Magnetic moments of TlCoVO4 (Cm)

The starting structure is that of LiMnCuO4 (Imma), with Mn replaced by V, Cu replaced by Co, and Li replaced by Tl.

VASP relaxed the atoms and the lattice in PBE+U, with PBE PAW potentials (O, V_pv, Co, Tl_d), a 520 eV cutoff, Gaussian smearing of 0.05 eV, U = 3.25 eV on V d, U = 3.32 eV on Co d and 4×4×2 k-points along the computed cell's own vectors. The spins are collinear and spin–orbit coupling is left out, so no moment has an orbital part. An atom's moment is the part within a sphere round it, so the atoms' moments needn't add up to the cell's. In a test, such moments on V to Ni lay typically 0.2 to 0.4 μB from measured ordered moments. In a test, a search of spin orders like the one below ended with antiparallel spins for three in four known antiferromagnets, and with parallel ones for seven in eight ferromagnets.

Computing times, on virtual CPUs of a shared server
Method | k-points | Work | Runs | Total CPU time
PBE+U (VASP) | 4×4×2 | 1 cell of 28 atoms, relaxed | 32 | 59 h
A total includes any relaxation, mostly from another method's geometry, and further runs for band edges, spin states, other properties or references, whose cells and meshes can differ.

The relaxed crystal lies within 0.1 Å of the higher symmetry Imma. In a test of crystals so near a higher symmetry, about one in twenty had stopped over 1 meV per atom short of its minimum. The PBE+U formation energy is against the pure elements, each relaxed by the same method but with no U on V or Co. It includes the fitted corrections of Wang et al. (2021) that the Materials Project uses: −0.687 eV for each O, −1.700 eV for each V and −1.638 eV for each Co. In a test on known compounds, such values lay typically 0.05 eV per atom from measured enthalpies, and over 0.18 in one case of ten. It doesn't show whether the crystal is stable against other compounds.

The crystal is monoclinic (Cm). Its 28-atom cell in extended XYZ format, in Å:
28
Lattice="0 6.2662 0 -3.1755 3.1331 4.4477 6.3482 0 8.8934" pbc="T T T"
O 1.779 1.567 4.67
O 0 3.365 2.146
O 0 6.034 2.146
O -1.789 7.833 4.663
O 1.794 4.7 4.236
O 0 2.916 6.751
O 0 6.483 6.751
O -1.787 4.7 4.225
O 4.954 4.7 9.117
O 3.174 6.499 6.593
O 3.174 2.901 6.593
O 1.385 4.7 9.11
O 4.969 1.567 8.682
O 3.174 6.049 11.197
O 3.174 3.35 11.197
O 1.388 7.833 8.671
V 4.752 4.7 11.115
V -1.582 7.833 6.676
V 1.578 7.833 6.668
V 1.592 4.7 11.123
Co -3.175 6.27 4.447
Co -3.175 9.396 4.447
Co -0.001 3.137 8.894
Co -0.001 6.263 8.894
Tl -0.002 1.567 3.403
Tl -0.002 4.7 5.48
Tl 3.172 4.7 7.849
Tl 3.172 7.833 9.926

Spin moments in μB, in the same order of atoms:
PBE+U: −0.01 0.01 0.01 0.04 −0.08 −0.02 −0.02 0.03 0.01 −0.01 −0.01 −0.04 0.08 0.02 0.02 −0.03 1.84 1.85 −1.84 −1.85 2.71 2.71 −2.71 −2.71 0.02 0.01 −0.02 −0.01

Net spin moment of the 28-atom cell: PBE+U gives 0.00 μB
Formation energy: PBE+U gives −1.684 eV/atom
Volume: PBE+U gives 12.64 Å³ per atom

In PBE+U the state given has antiparallel spins that cancel, and a gap at the computed k-points. Its spins started with sizes of 3 μB on V and 4 μB on Co. The cell was doubled to hold this order. The crystal was first relaxed from a start with parallel spins, and two other patterns of signs were then tried at that geometry. The lower lay 41 meV per atom of Co or V below the first state, so it was relaxed in its turn and is the one given. The first had parallel spins, with a net moment of 19.94 μB for this cell. An order that wasn't tried may lie lower. The same was done from low starting moments on Co, which ended 96 meV per atom higher, with up to 1.0 μB on Co. The relaxation kept the symmetry of the atoms and their starting spins. Any distortions of under 0.02 Å were then averaged out. The crystal started in the space group Imma and ended in Cm. That change may belong to this one state at 0 K, and need not be seen in a sample.